Relaxed structures: AgNCO

In AgNCO, one O atom in 8 was replaced by S or Cl. All runs used one cell of 32 atoms, in which the atoms and the lattice relaxed.

AgNCO (P21/m), relaxed in r2SCAN+rVV10:
{"group": "P2_1/m", "cell": {"a": 3.564, "b": 5.843, "c": 5.774, "beta": 107.97}, "sites": [["Ag", "2a", 0, 0, 0], ["C", "2e", 0.1441, 0.25, 0.2883], ["N", "2e", 0.2512, 0.25, 0.5024], ["O", "2e", 0.3634, 0.25, 0.7267]]}

S substituting for O in AgNCO (P21/m), 1 in 8, relaxed in r2SCAN+D3(BJ) (doubtful):
32
Lattice="5.9265 -5.4019 0 1.974 5.3994 5.772 -1.974 -5.3994 5.772" pbc="T T T"
C 5.598 -3.847 1.443
N 1.966 -2.591 1.443
S 2.006 -0.982 1.443
Ag 5.747 -5.496 2.908
Ag 1.96 -5.348 2.874
C 2.106 -6.951 4.285
O 3.965 -3.954 4.295
N 4.022 -2.725 4.338
O 1.971 1.298 4.272
N 1.919 2.531 4.274
O -0.003 -4.101 4.386
N -0.055 -2.869 4.384
C -0.109 -1.694 4.385
C 4.08 -1.552 4.374
Ag 5.89 -5.467 5.771
Ag 2.212 -5.352 5.767
Ag 7.721 -0.096 5.75
Ag 3.934 0.051 5.784
N 3.792 -8.082 7.215
O 3.948 -6.859 7.215
C 5.928 -3.877 7.215
C 2.281 -3.699 7.215
N 5.896 -2.701 7.215
N 2.138 -2.532 7.215
O 5.866 -1.473 7.215
O 2.008 -1.304 7.215
C 3.911 1.631 7.215
Ag 5.89 -5.467 8.659
Ag 2.212 -5.352 8.663
C -0.109 -1.694 10.045
O 3.965 -3.954 10.135
N 4.022 -2.725 10.092

S substituting for O in AgNCO (P21/m), 1 in 8, relaxed in rVV10 (doubtful: it relaxed to a cell whose proportions differ from the given one's by over 8%):
32
Lattice="5.9835 -5.4566 0 1.9998 5.4617 5.8922 -1.9998 -5.4617 5.8922" pbc="T T T"
C 5.673 -3.895 1.473
N 1.973 -2.653 1.473
S 2.036 -1.025 1.473
Ag 5.8 -5.537 2.968
C 2.115 -7.014 4.376
O 3.998 -3.982 4.376
N 4.056 -2.736 4.425
O 1.99 1.344 4.355
N 1.943 2.593 4.363
O -0.009 -4.118 4.484
N -0.057 -2.869 4.476
C -0.107 -1.684 4.47
C 4.115 -1.553 4.462
Ag 5.957 -5.515 5.889
Ag 2.249 -5.411 5.879
Ag 7.8 -0.076 5.87
Ag 3.95 0.04 5.904
N 3.843 -8.182 7.365
O 3.999 -6.941 7.365
C 5.991 -3.928 7.365
C 2.298 -3.77 7.365
N 5.959 -2.741 7.365
N 2.15 -2.593 7.365
O 5.925 -1.497 7.365
O 2.017 -1.35 7.365
C 3.931 1.622 7.365
Ag 5.957 -5.515 8.841
Ag 3.95 0.04 8.827
Ag 2.249 -5.411 8.851
N 4.056 -2.736 10.306
C -0.107 -1.684 10.26
O 3.998 -3.982 10.354

S substituting for O in AgNCO (P21/m), 1 in 8, relaxed in r2SCAN+rVV10:
32
Lattice="5.6959 -5.4402 0 1.8999 5.4408 5.799 -1.8999 -5.4408 5.799" pbc="T T T"
C 5.331 -3.898 1.45
N 1.864 -2.609 1.45
S 1.948 -1 1.45
Ag 5.477 -5.547 2.923
Ag 1.848 -5.363 2.886
C 2.033 -6.97 4.29
O 3.812 -3.933 4.308
O 1.898 1.323 4.265
N 1.845 2.557 4.285
O -0.002 -4.118 4.433
N -0.055 -2.884 4.413
N 3.871 -2.703 4.363
C -0.109 -1.708 4.398
C 3.933 -1.53 4.408
Ag 2.203 -5.387 5.792
Ag -0.027 -0.076 5.786
Ag 7.377 -0.106 5.776
Ag 3.748 0.077 5.812
N 3.637 -8.18 7.249
O 3.832 -6.959 7.249
C 5.716 -3.937 7.249
C 2.229 -3.734 7.249
N 5.667 -2.761 7.249
N 2.065 -2.57 7.249
O 5.615 -1.533 7.249
O 1.914 -1.343 7.249
C 3.715 1.654 7.249
Ag 2.203 -5.387 8.706
Ag -0.027 -0.076 8.711
N 3.871 -2.703 10.134
C -0.109 -1.708 10.099
O 3.812 -3.933 10.19

Cl substituting for O in AgNCO (P21/m), 1 in 8, spin-polarized, relaxed in r2SCAN+D3(BJ) (doubtful):
32
Lattice="5.8292 -6.192 0 1.3417 5.5127 5.8764 -1.3417 -5.5127 5.8764" pbc="T T T"
N 2.658 -3.854 1.469
Cl 1.321 -1.284 1.469
Ag 3.657 -0.772 2.949
Ag 5.786 -5.866 2.973
N 1.656 3.192 4.244
O 1.786 1.982 4.277
O 3.974 -4.73 4.352
N 3.797 -3.509 4.372
C 3.613 -2.35 4.388
O 0.445 -3.53 4.538
N 0.314 -2.321 4.57
C 0.219 -1.145 4.589
Ag 4.445 -11.378 5.842
Ag 3.121 -0.81 5.808
Ag 2.316 -6.285 5.866
Ag 0.286 0.472 5.946
C 4.38 -9.817 7.345
N 4.294 -8.647 7.345
O 4.193 -7.423 7.345
C 2.418 -4.673 7.345
C 5.804 -4.144 7.345
N 2.029 -3.562 7.345
N 5.506 -3.009 7.345
O 1.648 -2.397 7.345
O 5.218 -1.816 7.345
C 3.37 0.676 7.345
Ag 0.286 0.472 8.745
Ag 3.121 -0.81 8.883
C 0.219 -1.145 10.102
O 3.974 -4.73 10.339
N 3.797 -3.509 10.319
C 3.613 -2.35 10.303

Cl substituting for O in AgNCO (P21/m), 1 in 8, spin-polarized, relaxed in r2SCAN+rVV10:
32
Lattice="5.7543 -6.2068 0 1.3128 5.5149 5.8619 -1.3128 -5.5149 5.8619" pbc="T T T"
N 2.612 -3.87 1.465
Cl 1.313 -1.287 1.465
Ag 3.634 -0.772 2.944
Ag 5.7 -5.88 2.965
N 1.624 3.189 4.233
O 3.924 -4.75 4.335
O 1.762 1.979 4.266
N 3.755 -3.525 4.354
C 3.577 -2.364 4.371
O 0.449 -3.536 4.527
N 0.312 -2.326 4.56
C 0.212 -1.15 4.58
Ag 4.387 -11.394 5.828
Ag 2.321 -6.287 5.849
Ag 3.058 -0.823 5.784
Ag 0.289 0.476 5.931
C 4.337 -9.824 7.327
N 4.25 -8.654 7.327
O 4.149 -7.428 7.327
C 2.412 -4.668 7.327
C 5.717 -4.15 7.327
N 2.013 -3.56 7.327
N 5.414 -3.016 7.327
O 1.624 -2.396 7.327
O 5.12 -1.821 7.327
C 3.29 0.664 7.327
Ag 0.289 0.476 8.724
Ag 3.058 -0.823 8.871
C 0.212 -1.15 10.075
O 3.924 -4.75 10.32
N 3.755 -3.525 10.301
C 3.577 -2.364 10.284
